Relaxed structures: HfTi3O8

In HfTi3O8, every Ti atom was replaced by V, Nb or Sn. Each began in the structure of HfTi3O8, and the atoms and the lattice relaxed within its symmetry.

HfSn3O8 (Cm), relaxed in PBEsol (VASP):
{"group": "Cm", "cell": {"a": 13.126, "b": 3.957, "c": 6.866, "beta": 107.03}, "sites": [["Hf", "2a", 0.3081, 0.5, 0.7141], ["O", "2a", 0.064, 0, 0.3868], ["O", "2a", 0.1136, 0, 0.0002], ["O", "2a", 0.1455, 0.5, 0.7039], ["O", "2a", 0.2411, 0.5, 0.3536], ["O", "2a", 0.2629, 0, 0.6462], ["O", "2a", 0.3557, 0, 0.2908], ["O", "2a", 0.3702, 0.5, 0.9983], ["O", "2a", 0.44, 0.5, 0.6155], ["Sn", "2a", 0.1029, 0, 0.7104], ["Sn", "2a", 0.1946, 0, 0.2846], ["Sn", "2a", 0.4012, 0.5, 0.2955]]}

HfNb3O8 (Cm), held on the lattice of HfTi3O8, relaxed in PBEsol (VASP):
{"group": "Cm", "cell": {"a": 12.412, "b": 3.796, "c": 6.632, "beta": 106.69}, "sites": [["Hf", "2a", 0.303, 0.5, 0.7393], ["Nb", "2a", 0.0878, 0, 0.6769], ["Nb", "2a", 0.2015, 0, 0.2594], ["Nb", "2a", 0.3786, 0.5, 0.2667], ["O", "2a", 0.0632, 0, 0.3715], ["O", "2a", 0.1226, 0, 0.9821], ["O", "2a", 0.13, 0.5, 0.7141], ["O", "2a", 0.2314, 0.5, 0.3764], ["O", "2a", 0.2597, 0, 0.6666], ["O", "2a", 0.3768, 0, 0.3271], ["O", "2a", 0.4136, 0.5, 0.0085], ["O", "2a", 0.4318, 0.5, 0.6114]]}
